Relaxed structures: LaTiO2S

In LaTiO2S, every La atom was replaced by Y, Pr, Sm or Gd. Each began in the structure of LaTiO2S, and the atoms and the lattice relaxed within its symmetry.

SmTiO2S (P4/mmm), held on the lattice of LaTiO2S, spin-polarized, relaxed in PBE (VASP):
{"group": "P4/mmm", "cell": {"a": 4.0, "c": 4.796}, "sites": [["O", "2e", 0, 0.5, 0.5], ["S", "1c", 0.5, 0.5, 0], ["Sm", "1a", 0, 0, 0], ["Ti", "1d", 0.5, 0.5, 0.5]]}
